Relaxed structures: SiGe

In SiGe, one Si atom in 27 was replaced by V, Zn or Se. All runs used one cell of 54 atoms, in which the atoms and the lattice relaxed.

V substituting for Si in SiGe (F-43m), 1 in 27, spin-polarized, relaxed in r2SCAN:
{"group": "F-43m", "cell": {"a": 16.666}, "sites": [["Ge", "4a", 0, 0, 0], ["Ge", "16e", 0.1651, 0.1651, 0.6651], ["Ge", "16e", 0.1666, 0.1666, 0.3334], ["Ge", "24f", 0, 0, 0.3328], ["Ge", "48h", 0.0005, 0.1666, 0.8334], ["Si", "16e", 0.0832, 0.0832, 0.4168], ["Si", "16e", 0.0835, 0.0835, 0.0835], ["Si", "24g", 0.083, 0.25, 0.25], ["Si", "48h", 0.0832, 0.0832, 0.7491], ["V", "4d", 0.25, 0.25, 0.75]]}

V substituting for Si in SiGe (F-43m), 1 in 27, spin-polarized, relaxed in PBEsol:
{"group": "F-43m", "cell": {"a": 16.639}, "sites": [["Ge", "4a", 0, 0, 0], ["Ge", "16e", 0.1657, 0.1657, 0.6657], ["Ge", "16e", 0.1667, 0.1667, 0.3333], ["Ge", "24f", 0, 0, 0.3331], ["Ge", "48h", 0.0003, 0.1666, 0.8334], ["Si", "16e", 0.0833, 0.0833, 0.4167], ["Si", "16e", 0.0834, 0.0834, 0.0834], ["Si", "24g", 0.0831, 0.25, 0.25], ["Si", "48h", 0.0832, 0.0832, 0.7496], ["V", "4d", 0.25, 0.25, 0.75]]}

V substituting for Si in SiGe (F-43m), 1 in 27, spin-polarized, relaxed in r2SCAN+rVV10:
{"group": "F-43m", "cell": {"a": 16.624}, "sites": [["Ge", "4a", 0, 0, 0], ["Ge", "16e", 0.1651, 0.1651, 0.6651], ["Ge", "16e", 0.1666, 0.1666, 0.3334], ["Ge", "24f", 0, 0, 0.3328], ["Ge", "48h", 0.0004, 0.1666, 0.8334], ["Si", "16e", 0.0832, 0.0832, 0.4168], ["Si", "16e", 0.0835, 0.0835, 0.0835], ["Si", "24g", 0.083, 0.25, 0.25], ["Si", "48h", 0.0832, 0.0832, 0.7492], ["V", "4d", 0.25, 0.25, 0.75]]}

Zn substituting for Si in SiGe (F-43m), 1 in 27, spin-polarized, relaxed in r2SCAN:
{"group": "F-43m", "cell": {"a": 16.646}, "sites": [["Ge", "4a", 0, 0, 0], ["Ge", "16e", 0.1662, 0.1662, 0.6662], ["Ge", "16e", 0.1667, 0.1667, 0.3333], ["Ge", "24f", 0, 0, 0.3332], ["Ge", "48h", 0.0003, 0.1667, 0.8333], ["Si", "16e", 0.0834, 0.0834, 0.4166], ["Si", "16e", 0.0834, 0.0834, 0.0834], ["Si", "24g", 0.0831, 0.25, 0.25], ["Si", "48h", 0.0836, 0.0836, 0.7494], ["Zn", "4d", 0.25, 0.25, 0.75]]}

Zn substituting for Si in SiGe (F-43m), 1 in 27, spin-polarized, relaxed in PBEsol:
{"group": "F-43m", "cell": {"a": 16.627}, "sites": [["Ge", "4a", 0, 0, 0], ["Ge", "16e", 0.1666, 0.1666, 0.6666], ["Ge", "16e", 0.1668, 0.1668, 0.3332], ["Ge", "24f", 0, 0, 0.3332], ["Ge", "48h", 0.0004, 0.1667, 0.8333], ["Si", "16e", 0.0834, 0.0834, 0.4166], ["Si", "16e", 0.0834, 0.0834, 0.0834], ["Si", "24g", 0.0831, 0.25, 0.25], ["Si", "48h", 0.0837, 0.0837, 0.7493], ["Zn", "4d", 0.25, 0.25, 0.75]]}

Zn substituting for Si in SiGe (F-43m), 1 in 27, spin-polarized, relaxed in r2SCAN+rVV10:
{"group": "F-43m", "cell": {"a": 16.604}, "sites": [["Ge", "4a", 0, 0, 0], ["Ge", "16e", 0.1663, 0.1663, 0.6663], ["Ge", "16e", 0.1667, 0.1667, 0.3333], ["Ge", "24f", 0, 0, 0.3332], ["Ge", "48h", 0.0003, 0.1667, 0.8333], ["Si", "16e", 0.0834, 0.0834, 0.4166], ["Si", "16e", 0.0834, 0.0834, 0.0834], ["Si", "24g", 0.0831, 0.25, 0.25], ["Si", "48h", 0.0837, 0.0837, 0.7494], ["Zn", "4d", 0.25, 0.25, 0.75]]}

Se substituting for Si in SiGe (F-43m), 1 in 27, relaxed in r2SCAN:
{"group": "F-43m", "cell": {"a": 16.673}, "sites": [["Ge", "4a", 0, 0, 0], ["Ge", "16e", 0.1604, 0.1604, 0.6604], ["Ge", "16e", 0.1667, 0.1667, 0.3333], ["Ge", "24f", 0, 0, 0.3337], ["Ge", "48h", 0.0005, 0.1668, 0.1668], ["Se", "4d", 0.25, 0.25, 0.75], ["Si", "16e", 0.0833, 0.0833, 0.0833], ["Si", "16e", 0.0834, 0.0834, 0.4166], ["Si", "24g", 0.0836, 0.25, 0.25], ["Si", "48h", 0.0824, 0.0824, 0.7511]]}

Se substituting for Si in SiGe (F-43m), 1 in 27, relaxed in PBEsol:
{"group": "F-43m", "cell": {"a": 16.654}, "sites": [["Ge", "4a", 0, 0, 0], ["Ge", "16e", 0.1605, 0.1605, 0.6605], ["Ge", "16e", 0.1667, 0.1667, 0.3333], ["Ge", "24f", 0, 0, 0.3338], ["Ge", "48h", 0.0006, 0.1668, 0.1668], ["Se", "4d", 0.25, 0.25, 0.75], ["Si", "16e", 0.0832, 0.0832, 0.0832], ["Si", "16e", 0.0834, 0.0834, 0.4166], ["Si", "24g", 0.0837, 0.25, 0.25], ["Si", "48h", 0.0824, 0.0824, 0.7513]]}

Se substituting for Si in SiGe (F-43m), 1 in 27, relaxed in r2SCAN+rVV10:
{"group": "F-43m", "cell": {"a": 16.63}, "sites": [["Ge", "4a", 0, 0, 0], ["Ge", "16e", 0.1604, 0.1604, 0.6604], ["Ge", "16e", 0.1667, 0.1667, 0.3333], ["Ge", "24f", 0, 0, 0.3337], ["Ge", "48h", 0.0005, 0.1668, 0.1668], ["Se", "4d", 0.25, 0.25, 0.75], ["Si", "16e", 0.0833, 0.0833, 0.0833], ["Si", "16e", 0.0834, 0.0834, 0.4166], ["Si", "24g", 0.0836, 0.25, 0.25], ["Si", "48h", 0.0824, 0.0824, 0.7511]]}
